Relaxed structures: Sc8Fe2InGa5

In Sc8Fe2InGa5, every Sc atom was replaced by Ti, Y, Zr or Lu. Each began in the structure of Sc8Fe2InGa5, and the atoms and the lattice relaxed within its symmetry.

Ti8Fe2InGa5 (I4/mmm), relaxed in PBEsol:
{"group": "I4/mmm", "cell": {"a": 4.016, "c": 29.65}, "sites": [["Fe", "4e", 0, 0, 0.25], ["Ga", "2a", 0, 0, 0], ["Ga", "4e", 0, 0, 0.1338], ["Ga", "4e", 0, 0, 0.3661], ["In", "2b", 0, 0, 0.5], ["Ti", "8g", 0, 0.5, 0.0711], ["Ti", "8g", 0, 0.5, 0.1992]]}

Ti8Fe2InGa5 (I4/mmm), relaxed in r2SCAN+rVV10:
{"group": "I4/mmm", "cell": {"a": 4.032, "c": 29.793}, "sites": [["Fe", "4e", 0, 0, 0.25], ["Ga", "2a", 0, 0, 0], ["Ga", "4e", 0, 0, 0.1339], ["Ga", "4e", 0, 0, 0.366], ["In", "2b", 0, 0, 0.5], ["Ti", "8g", 0, 0.5, 0.0713], ["Ti", "8g", 0, 0.5, 0.1991]]}

Y8Fe2InGa5 (I4/mmm), spin-polarized, relaxed in PBEsol:
{"group": "I4/mmm", "cell": {"a": 4.919, "c": 28.611}, "sites": [["Fe", "4e", 0, 0, 0.2499], ["Ga", "2a", 0, 0, 0], ["Ga", "4e", 0, 0, 0.1318], ["Ga", "4e", 0, 0, 0.3684], ["In", "2b", 0, 0, 0.5], ["Y", "8g", 0, 0.5, 0.0685], ["Y", "8g", 0, 0.5, 0.1946]]}

Y8Fe2InGa5 (I4/mmm), spin-polarized, relaxed in r2SCAN+rVV10:
{"group": "I4/mmm", "cell": {"a": 5.013, "c": 28.709}, "sites": [["Fe", "4e", 0, 0, 0.2499], ["Ga", "2a", 0, 0, 0], ["Ga", "4e", 0, 0, 0.1305], ["Ga", "4e", 0, 0, 0.3698], ["In", "2b", 0, 0, 0.5], ["Y", "8g", 0, 0.5, 0.0674], ["Y", "8g", 0, 0.5, 0.1923]]}

Zr8Fe2InGa5 (I4/mmm), relaxed in PBEsol:
{"group": "I4/mmm", "cell": {"a": 4.295, "c": 31.046}, "sites": [["Fe", "4e", 0, 0, 0.25], ["Ga", "2a", 0, 0, 0], ["Ga", "4e", 0, 0, 0.1324], ["Ga", "4e", 0, 0, 0.3675], ["In", "2b", 0, 0, 0.5], ["Zr", "8g", 0, 0.5, 0.0702], ["Zr", "8g", 0, 0.5, 0.1978]]}

Zr8Fe2InGa5 (I4/mmm), relaxed in r2SCAN+rVV10:
{"group": "I4/mmm", "cell": {"a": 4.315, "c": 31.308}, "sites": [["Fe", "4e", 0, 0, 0.25], ["Ga", "2a", 0, 0, 0], ["Ga", "4e", 0, 0, 0.1324], ["Ga", "4e", 0, 0, 0.3675], ["In", "2b", 0, 0, 0.5], ["Zr", "8g", 0, 0.5, 0.0704], ["Zr", "8g", 0, 0.5, 0.1976]]}

Lu8Fe2InGa5 (I4/mmm), relaxed in PBEsol:
{"group": "I4/mmm", "cell": {"a": 4.722, "c": 28.36}, "sites": [["Fe", "4e", 0, 0, 0.25], ["Ga", "2a", 0, 0, 0], ["Ga", "4e", 0, 0, 0.133], ["Ga", "4e", 0, 0, 0.367], ["In", "2b", 0, 0, 0.5], ["Lu", "8g", 0, 0.5, 0.0697], ["Lu", "8g", 0, 0.5, 0.1964]]}

Lu8Fe2InGa5 (I4/mmm), relaxed in r2SCAN+rVV10:
{"group": "I4/mmm", "cell": {"a": 4.759, "c": 28.28}, "sites": [["Fe", "4e", 0, 0, 0.25], ["Ga", "2a", 0, 0, 0], ["Ga", "4e", 0, 0, 0.1335], ["Ga", "4e", 0, 0, 0.3666], ["In", "2b", 0, 0, 0.5], ["Lu", "8g", 0, 0.5, 0.0697], ["Lu", "8g", 0, 0.5, 0.196]]}

Y8Fe2InGa5 (I4/mmm), held on the lattice of Sc8Fe2InGa5, relaxed in r2SCAN:
{"group": "I4/mmm", "cell": {"a": 4.593, "c": 27.5}, "sites": [["Fe", "4e", 0, 0, 0.25], ["Ga", "2a", 0, 0, 0], ["Ga", "4e", 0, 0, 0.1325], ["Ga", "4e", 0, 0, 0.3677], ["In", "2b", 0, 0, 0.5], ["Y", "8g", 0, 0.5, 0.0688], ["Y", "8g", 0, 0.5, 0.1952]]}

Y8Fe2InGa5 (I4/mmm), held on the lattice of Sc8Fe2InGa5, relaxed in PBEsol:
{"group": "I4/mmm", "cell": {"a": 4.538, "c": 27.39}, "sites": [["Fe", "4e", 0, 0, 0.25], ["Ga", "2a", 0, 0, 0], ["Ga", "4e", 0, 0, 0.1321], ["Ga", "4e", 0, 0, 0.3681], ["In", "2b", 0, 0, 0.5], ["Y", "8g", 0, 0.5, 0.0688], ["Y", "8g", 0, 0.5, 0.1955]]}

Y8Fe2InGa5 (I4/mmm), held on the lattice of Sc8Fe2InGa5, relaxed in r2SCAN+rVV10:
{"group": "I4/mmm", "cell": {"a": 4.579, "c": 27.387}, "sites": [["Fe", "4e", 0, 0, 0.25], ["Ga", "2a", 0, 0, 0], ["Ga", "4e", 0, 0, 0.1325], ["Ga", "4e", 0, 0, 0.3677], ["In", "2b", 0, 0, 0.5], ["Y", "8g", 0, 0.5, 0.0688], ["Y", "8g", 0, 0.5, 0.1952]]}
